Relaxed structures: BaMoO3

Biaxial strain was applied to BaMoO3 in the (001) plane. Positive strain is tensile. The atoms and the rest of the lattice relaxed, so that the only stress is the imposed one.

BaMoO3 (Pm-3m), relaxed in TPSS (VASP):
{"group": "Pm-3m", "cell": {"a": 4.051}, "sites": [["Ba", "1a", 0, 0, 0], ["Mo", "1b", 0.5, 0.5, 0.5], ["O", "3c", 0, 0.5, 0.5]]}

BaMoO3 (Pm-3m), +1.2% biaxial strain in the (001) plane, relaxed in r2SCAN (our DFT code):
{"group": "P4/mmm", "cell": {"a": 4.087, "c": 3.999}, "sites": [["Ba", "1a", 0, 0, 0], ["Mo", "1d", 0.5, 0.5, 0.5], ["O", "1c", 0.5, 0.5, 0], ["O", "2e", 0, 0.5, 0.5]]}

BaMoO3 (Pm-3m), +1.2% biaxial strain in the (001) plane, relaxed in PBEsol (VASP):
{"group": "P4/mmm", "cell": {"a": 4.059, "c": 3.974}, "sites": [["Ba", "1a", 0, 0, 0], ["Mo", "1d", 0.5, 0.5, 0.5], ["O", "1c", 0.5, 0.5, 0], ["O", "2e", 0, 0.5, 0.5]]}

BaMoO3 (Pm-3m), +1.2% biaxial strain in the (001) plane, relaxed in PBEsol+U (our DFT code):
{"group": "P4/mmm", "cell": {"a": 4.063, "c": 3.973}, "sites": [["Ba", "1a", 0, 0, 0], ["Mo", "1d", 0.5, 0.5, 0.5], ["O", "1c", 0.5, 0.5, 0], ["O", "2e", 0, 0.5, 0.5]]}

BaMoO3 (Pm-3m), +1.2% biaxial strain in the (001) plane, relaxed in TPSS (VASP):
{"group": "P4/mmm", "cell": {"a": 4.099, "c": 4.013}, "sites": [["Ba", "1a", 0, 0, 0], ["Mo", "1d", 0.5, 0.5, 0.5], ["O", "1c", 0.5, 0.5, 0], ["O", "2e", 0, 0.5, 0.5]]}

BaMoO3 (Pm-3m), +1.2% biaxial strain in the (001) plane, relaxed in HSE06 (our DFT code):
{"group": "P4/mmm", "cell": {"a": 4.064, "c": 3.957}, "sites": [["Ba", "1a", 0, 0, 0], ["Mo", "1d", 0.5, 0.5, 0.5], ["O", "1c", 0.5, 0.5, 0], ["O", "2e", 0, 0.5, 0.5]]}

BaMoO3 (Pm-3m), +2.4% biaxial strain in the (001) plane, relaxed in r2SCAN (our DFT code):
{"group": "P4/mmm", "cell": {"a": 4.136, "c": 3.971}, "sites": [["Ba", "1a", 0, 0, 0], ["Mo", "1d", 0.5, 0.5, 0.5], ["O", "1c", 0.5, 0.5, 0], ["O", "2e", 0, 0.5, 0.5]]}

BaMoO3 (Pm-3m), +2.4% biaxial strain in the (001) plane, relaxed in PBEsol (VASP):
{"group": "P4/mmm", "cell": {"a": 4.107, "c": 3.949}, "sites": [["Ba", "1a", 0, 0, 0], ["Mo", "1d", 0.5, 0.5, 0.5], ["O", "1c", 0.5, 0.5, 0], ["O", "2e", 0, 0.5, 0.5]]}

BaMoO3 (Pm-3m), +2.4% biaxial strain in the (001) plane, relaxed in PBEsol+U (our DFT code):
{"group": "P4/mmm", "cell": {"a": 4.112, "c": 3.946}, "sites": [["Ba", "1a", 0, 0, 0], ["Mo", "1d", 0.5, 0.5, 0.5], ["O", "1c", 0.5, 0.5, 0], ["O", "2e", 0, 0.5, 0.5]]}

BaMoO3 (Pm-3m), +2.4% biaxial strain in the (001) plane, relaxed in TPSS (VASP):
{"group": "P4/mmm", "cell": {"a": 4.148, "c": 3.987}, "sites": [["Ba", "1a", 0, 0, 0], ["Mo", "1d", 0.5, 0.5, 0.5], ["O", "1c", 0.5, 0.5, 0], ["O", "2e", 0, 0.5, 0.5]]}

BaMoO3 (Pm-3m), +2.4% biaxial strain in the (001) plane, relaxed in HSE06 (our DFT code):
{"group": "P4/mmm", "cell": {"a": 4.112, "c": 3.919}, "sites": [["Ba", "1a", 0, 0, 0], ["Mo", "1d", 0.5, 0.5, 0.5], ["O", "1c", 0.5, 0.5, 0], ["O", "2e", 0, 0.5, 0.5]]}

BaMoO3 (Pm-3m), +3.6% biaxial strain in the (001) plane, relaxed in r2SCAN (our DFT code):
{"group": "P4/mmm", "cell": {"a": 4.184, "c": 3.945}, "sites": [["Ba", "1a", 0, 0, 0], ["Mo", "1d", 0.5, 0.5, 0.5], ["O", "1c", 0.5, 0.5, 0], ["O", "2e", 0, 0.5, 0.5]]}

BaMoO3 (Pm-3m), +3.6% biaxial strain in the (001) plane, relaxed in PBEsol (VASP):
{"group": "P4/mmm", "cell": {"a": 4.156, "c": 3.926}, "sites": [["Ba", "1a", 0, 0, 0], ["Mo", "1d", 0.5, 0.5, 0.5], ["O", "1c", 0.5, 0.5, 0], ["O", "2e", 0, 0.5, 0.5]]}

BaMoO3 (Pm-3m), +3.6% biaxial strain in the (001) plane, relaxed in PBEsol+U (our DFT code):
{"group": "P4/mmm", "cell": {"a": 4.16, "c": 3.921}, "sites": [["Ba", "1a", 0, 0, 0], ["Mo", "1d", 0.5, 0.5, 0.5], ["O", "1c", 0.5, 0.5, 0], ["O", "2e", 0, 0.5, 0.5]]}

BaMoO3 (Pm-3m), +3.6% biaxial strain in the (001) plane, relaxed in TPSS (VASP):
{"group": "P4/mmm", "cell": {"a": 4.196, "c": 3.963}, "sites": [["Ba", "1a", 0, 0, 0], ["Mo", "1d", 0.5, 0.5, 0.5], ["O", "1c", 0.5, 0.5, 0], ["O", "2e", 0, 0.5, 0.5]]}

BaMoO3 (Pm-3m), +3.6% biaxial strain in the (001) plane, relaxed in HSE06 (our DFT code):
{"group": "P4/mmm", "cell": {"a": 4.16, "c": 3.895}, "sites": [["Ba", "1a", 0, 0, 0], ["Mo", "1d", 0.5, 0.5, 0.5], ["O", "1c", 0.5, 0.5, 0], ["O", "2e", 0, 0.5, 0.5]]}

BaMoO3 (Pm-3m), +3.6% biaxial strain in the (001) plane, other dimensions held, relaxed in r2SCAN (our DFT code):
{"group": "P4/mmm", "cell": {"a": 4.184, "c": 4.039}, "sites": [["Ba", "1a", 0, 0, 0], ["Mo", "1d", 0.5, 0.5, 0.5], ["O", "1c", 0.5, 0.5, 0], ["O", "2e", 0, 0.5, 0.5]]}

BaMoO3 (Pm-3m), +3.6% biaxial strain in the (001) plane, other dimensions held, relaxed in PBEsol (VASP):
{"group": "P4/mmm", "cell": {"a": 4.156, "c": 4.011}, "sites": [["Ba", "1a", 0, 0, 0], ["Mo", "1d", 0.5, 0.5, 0.5], ["O", "1c", 0.5, 0.5, 0], ["O", "2e", 0, 0.5, 0.5]]}

BaMoO3 (Pm-3m), +3.6% biaxial strain in the (001) plane, other dimensions held, relaxed in PBEsol+U (our DFT code):
{"group": "P4/mmm", "cell": {"a": 4.16, "c": 4.015}, "sites": [["Ba", "1a", 0, 0, 0], ["Mo", "1d", 0.5, 0.5, 0.5], ["O", "1c", 0.5, 0.5, 0], ["O", "2e", 0, 0.5, 0.5]]}

BaMoO3 (Pm-3m), +3.6% biaxial strain in the (001) plane, other dimensions held, relaxed in TPSS (VASP):
{"group": "P4/mmm", "cell": {"a": 4.196, "c": 4.051}, "sites": [["Ba", "1a", 0, 0, 0], ["Mo", "1d", 0.5, 0.5, 0.5], ["O", "1c", 0.5, 0.5, 0], ["O", "2e", 0, 0.5, 0.5]]}

BaMoO3 (Pm-3m), +3.6% biaxial strain in the (001) plane, other dimensions held, relaxed in HSE06 (our DFT code):
{"group": "P4/mmm", "cell": {"a": 4.16, "c": 4.016}, "sites": [["Ba", "1a", 0, 0, 0], ["Mo", "1d", 0.5, 0.5, 0.5], ["O", "1c", 0.5, 0.5, 0], ["O", "2e", 0, 0.5, 0.5]]}
